Relaxed structures: MoCoNi

In MoCoNi, every Co atom was replaced by Fe or W. Each began in the structure of MoCoNi, and the atoms and the lattice relaxed within its symmetry.

MoCoNi (P3m1), spin-polarized, relaxed in r2SCAN (VASP) (doubtful):
{"group": "P3m1", "cell": {"a": 2.631, "c": 6.307}, "sites": [["Co", "1a", 0, 0, 0.3214], ["Mo", "1c", "2/3", "1/3", 0.6677], ["Ni", "1b", "1/3", "2/3", 0.0109]]}

MoWNi (P3m1), unstable to distortion according to a learned potential, relaxed in r2SCAN (VASP):
{"group": "P3m1", "cell": {"a": 2.707, "c": 6.771}, "sites": [["Mo", "1c", "2/3", "1/3", 0.6838], ["Ni", "1b", "1/3", "2/3", 0.0002], ["W", "1a", 0, 0, 0.316]]}

MoWNi (P3m1), held on the lattice of MoCoNi, relaxed in PBEsol (VASP):
{"group": "P3m1", "cell": {"a": 2.605, "c": 6.2}, "sites": [["Mo", "1c", "2/3", "1/3", 0.6853], ["Ni", "1b", "1/3", "2/3", 0.9989], ["W", "1a", 0, 0, 0.3158]]}
